Relaxed structures: Ag3NO3Se

In Ag3NO3Se, one Se atom in 4 was replaced by Sb, I or Bi. All runs used one cell of 32 atoms, in which the atoms and the lattice relaxed.

Ag3NO3Se (R3c), relaxed in r2SCAN+rVV10:
{"group": "R3c", "cell": {"a": 8.402, "c": 11.401}, "sites": [["Ag", "18b", 0.058, 0.2624, 0.0015], ["N", "6a", 0, 0, 0.0691], ["O", "18b", 0.0804, 0.2112, 0.2764], ["Se", "6a", 0, 0, 0.2201]]}

Sb substituting for Se in Ag3NO3Se (R3c), 1 in 4, spin-polarized, relaxed in r2SCAN:
{"group": "R3", "cell": {"a": 8.496, "c": 23.046}, "sites": [["Ag", "9b", 0.1205, 0.4054, 0.4194], ["Ag", "9b", 0.1274, 0.7176, 0.17], ["Ag", "9b", 0.1325, 0.7263, 0.6642], ["Ag", "9b", 0.137, 0.4082, 0.9154], ["N", "3a", 0, 0, 0.0255], ["N", "3a", 0, 0, 0.2852], ["N", "3a", 0, 0, 0.5364], ["N", "3a", 0, 0, 0.7834], ["O", "9b", 0.1831, 0.7529, 0.8087], ["O", "9b", 0.198, 0.4591, 0.553], ["O", "9b", 0.2003, 0.458, 0.0544], ["O", "9b", 0.2003, 0.7418, 0.3058], ["Sb", "3a", 0, 0, 0.1112], ["Se", "3a", 0, 0, 0.3604], ["Se", "3a", 0, 0, 0.6116], ["Se", "3a", 0, 0, 0.8589]]}

Sb substituting for Se in Ag3NO3Se (R3c), 1 in 4, spin-polarized, relaxed in PBEsol (doubtful):
{"group": "R3", "cell": {"a": 8.401, "c": 23.173}, "sites": [["Ag", "9b", 0.0491, 0.2598, 0.2469], ["Ag", "9b", 0.0519, 0.7962, 0.496], ["Ag", "9b", 0.0617, 0.8028, 0.0022], ["Ag", "9b", 0.0656, 0.257, 0.751], ["N", "3a", 0, 0, 0.2173], ["N", "3a", 0, 0, 0.4645], ["N", "3a", 0, 0, 0.7155], ["N", "3a", 0, 0, 0.9743], ["O", "9b", 0.0677, 0.2105, 0.1139], ["O", "9b", 0.0715, 0.8601, 0.3614], ["O", "9b", 0.072, 0.2123, 0.6127], ["O", "9b", 0.0841, 0.8441, 0.8576], ["Sb", "3a", 0, 0, 0.8885], ["Se", "3a", 0, 0, 0.1412], ["Se", "3a", 0, 0, 0.3886], ["Se", "3a", 0, 0, 0.6395]]}

Sb substituting for Se in Ag3NO3Se (R3c), 1 in 4, spin-polarized, relaxed in r2SCAN+rVV10:
{"group": "R3", "cell": {"a": 8.436, "c": 22.749}, "sites": [["Ag", "9b", 0.1178, 0.404, 0.4188], ["Ag", "9b", 0.1256, 0.717, 0.1695], ["Ag", "9b", 0.1277, 0.7232, 0.6638], ["Ag", "9b", 0.1328, 0.4071, 0.9154], ["N", "3a", 0, 0, 0.0242], ["N", "3a", 0, 0, 0.2849], ["N", "3a", 0, 0, 0.536], ["N", "3a", 0, 0, 0.7824], ["O", "9b", 0.1866, 0.7586, 0.8089], ["O", "9b", 0.2016, 0.4567, 0.5532], ["O", "9b", 0.2052, 0.4555, 0.0555], ["O", "9b", 0.2053, 0.7493, 0.3067], ["Sb", "3a", 0, 0, 0.1108], ["Se", "3a", 0, 0, 0.3608], ["Se", "3a", 0, 0, 0.6119], ["Se", "3a", 0, 0, 0.8587]]}

I substituting for Se in Ag3NO3Se (R3c), 1 in 4, relaxed in r2SCAN:
32
Lattice="4.5226 7.2196 -0.3125 4.097 -6.9764 -0.1123 0.2719 -4.6208 -7.9587" pbc="T T T"
Ag 2.141 -5.133 -8.014
N 4.753 2.542 -7.674
Se 4.636 -2.237 -7.47
O 3.111 -2.771 -7.003
O 4.813 -0.718 -6.787
O 5.741 -3.251 -6.739
Ag 6.817 -0.044 -6.263
Ag 4.962 -5.193 -6.081
Ag 1.723 -1.398 -6.028
I 4.497 3.002 -5.712
O 3.393 1.553 -5.361
N 4.345 -7.1 -5.268
O 1.591 -4.944 -4.858
Ag 3.044 -3.493 -4.165
Ag 3.928 -0.13 -4.185
Ag 6.306 -2.556 -3.854
O 4.2 3.793 -3.939
Se 4.296 -6.97 -3.538
N 4.338 -2.004 -3.269
O 7.287 -0.124 -3.285
O 4.657 -5.417 -3.001
O 1.304 -0.99 -2.673
Ag 5.882 1.161 -2.229
Ag 2.636 1.917 -2.216
Ag 5.133 4.408 -1.962
Se 4.249 -2.136 -1.547
N 4.506 2.472 -1.237
O 3.065 -3.223 -1.066
O 5.666 -2.719 -0.864
O 3.91 -0.691 -0.788
Ag 3.708 -5.18 -0.426
Ag 7.2 -1.248 -0.45

I substituting for Se in Ag3NO3Se (R3c), 1 in 4, relaxed in PBEsol:
32
Lattice="4.5154 7.1247 -0.4269 4.0237 -6.8408 -0.1049 0.3401 -4.4789 -8.0023" pbc="T T T"
Ag 2.145 -4.993 -8.047
N 4.795 2.617 -7.824
Se 4.678 -2.133 -7.58
O 3.112 -2.63 -7.159
O 4.891 -0.611 -6.892
O 5.741 -3.2 -6.826
Ag 6.873 0.044 -6.44
Ag 4.931 -5.041 -6.083
Ag 1.767 -1.347 -6.084
I 4.504 3.054 -5.832
O 3.447 1.534 -5.532
N 4.359 -6.926 -5.313
O 1.655 -4.76 -4.913
Ag 3.936 -0.054 -4.274
Ag 3.057 -3.322 -4.25
O 4.197 3.757 -4.006
Ag 6.264 -2.482 -3.868
Se 4.263 -6.814 -3.557
O 7.2 -0.031 -3.494
N 4.33 -1.882 -3.351
O 4.662 -5.269 -2.995
O 1.301 -1.02 -2.681
Ag 5.872 1.148 -2.295
Ag 2.695 1.883 -2.291
Ag 5.101 4.368 -2.035
Se 4.2 -2.047 -1.606
N 4.524 2.448 -1.326
O 3.029 -3.193 -1.184
O 5.63 -2.605 -0.906
O 3.791 -0.624 -0.821
Ag 7.123 -1.138 -0.561
Ag 3.643 -5.052 -0.395

I substituting for Se in Ag3NO3Se (R3c), 1 in 4, relaxed in r2SCAN+rVV10:
32
Lattice="4.4705 7.1541 -0.2736 4.1035 -6.9473 -0.1099 0.2585 -4.6092 -7.8184" pbc="T T T"
Ag 2.172 -5.105 -7.869
N 4.711 2.468 -7.52
Se 4.59 -2.255 -7.307
O 3.086 -2.85 -6.837
O 5.735 -3.219 -6.569
O 4.697 -0.732 -6.611
Ag 6.721 -0.087 -6.121
Ag 4.947 -5.206 -6.008
Ag 1.673 -1.457 -5.931
I 4.451 2.961 -5.58
N 4.308 -7.108 -5.2
O 3.284 1.563 -5.204
O 1.544 -5.002 -4.711
Ag 3.012 -3.544 -4.075
Ag 3.845 -0.152 -4.095
Ag 6.262 -2.534 -3.84
O 4.166 3.803 -3.828
Se 4.295 -6.948 -3.475
N 4.293 -2.033 -3.22
O 7.266 -0.206 -3.124
O 4.616 -5.375 -2.963
O 1.357 -0.939 -2.626
Ag 5.824 1.144 -2.211
Ag 2.602 1.925 -2.204
Ag 5.141 4.384 -1.89
Se 4.25 -2.151 -1.501
N 4.466 2.456 -1.208
O 3.038 -3.186 -0.967
O 5.656 -2.784 -0.836
O 3.979 -0.683 -0.752
Ag 3.694 -5.17 -0.432
Ag 7.175 -1.3 -0.421

Bi substituting for Se in Ag3NO3Se (R3c), 1 in 4, spin-polarized, relaxed in r2SCAN:
{"group": "R3", "cell": {"a": 8.504, "c": 23.196}, "sites": [["Ag", "9b", 0.1206, 0.4059, 0.4205], ["Ag", "9b", 0.1244, 0.714, 0.1716], ["Ag", "9b", 0.1273, 0.7233, 0.6608], ["Ag", "9b", 0.1411, 0.4121, 0.9143], ["Bi", "3a", 0, 0, 0.1082], ["N", "3a", 0, 0, 0.0172], ["N", "3a", 0, 0, 0.2872], ["N", "3a", 0, 0, 0.5375], ["N", "3a", 0, 0, 0.7836], ["O", "9b", 0.1777, 0.7608, 0.8107], ["O", "9b", 0.1967, 0.4594, 0.5525], ["O", "9b", 0.1994, 0.4585, 0.0559], ["O", "9b", 0.2058, 0.7479, 0.3065], ["Se", "3a", 0, 0, 0.3618], ["Se", "3a", 0, 0, 0.6122], ["Se", "3a", 0, 0, 0.859]]}

Bi substituting for Se in Ag3NO3Se (R3c), 1 in 4, spin-polarized, relaxed in PBEsol:
{"group": "R3", "cell": {"a": 8.416, "c": 23.292}, "sites": [["Ag", "9b", 0.0467, 0.7922, 0.4945], ["Ag", "9b", 0.0488, 0.2596, 0.2457], ["Ag", "9b", 0.058, 0.7979, 0.0059], ["Ag", "9b", 0.0678, 0.2533, 0.7524], ["Bi", "3a", 0, 0, 0.8912], ["N", "3a", 0, 0, 0.217], ["N", "3a", 0, 0, 0.4633], ["N", "3a", 0, 0, 0.7141], ["N", "3a", 0, 0, 0.9828], ["O", "9b", 0.0658, 0.2097, 0.1138], ["O", "9b", 0.0705, 0.2116, 0.6115], ["O", "9b", 0.0773, 0.8654, 0.3604], ["O", "9b", 0.0794, 0.5747, 0.5223], ["Se", "3a", 0, 0, 0.1409], ["Se", "3a", 0, 0, 0.3877], ["Se", "3a", 0, 0, 0.6385]]}

Bi substituting for Se in Ag3NO3Se (R3c), 1 in 4, spin-polarized, relaxed in r2SCAN+rVV10:
{"group": "R3", "cell": {"a": 8.445, "c": 22.891}, "sites": [["Ag", "9b", 0.0464, 0.2619, 0.2471], ["Ag", "9b", 0.0474, 0.7898, 0.4955], ["Ag", "9b", 0.0529, 0.7886, 0.0062], ["Ag", "9b", 0.0594, 0.2552, 0.7525], ["Bi", "3a", 0, 0, 0.8925], ["N", "3a", 0, 0, 0.2177], ["N", "3a", 0, 0, 0.4625], ["N", "3a", 0, 0, 0.7128], ["N", "3a", 0, 0, 0.9845], ["O", "9b", 0.0758, 0.2096, 0.1141], ["O", "9b", 0.0815, 0.5673, 0.5226], ["O", "9b", 0.0819, 0.2107, 0.6094], ["O", "9b", 0.0892, 0.878, 0.3588], ["Se", "3a", 0, 0, 0.1413], ["Se", "3a", 0, 0, 0.3871], ["Se", "3a", 0, 0, 0.6376]]}
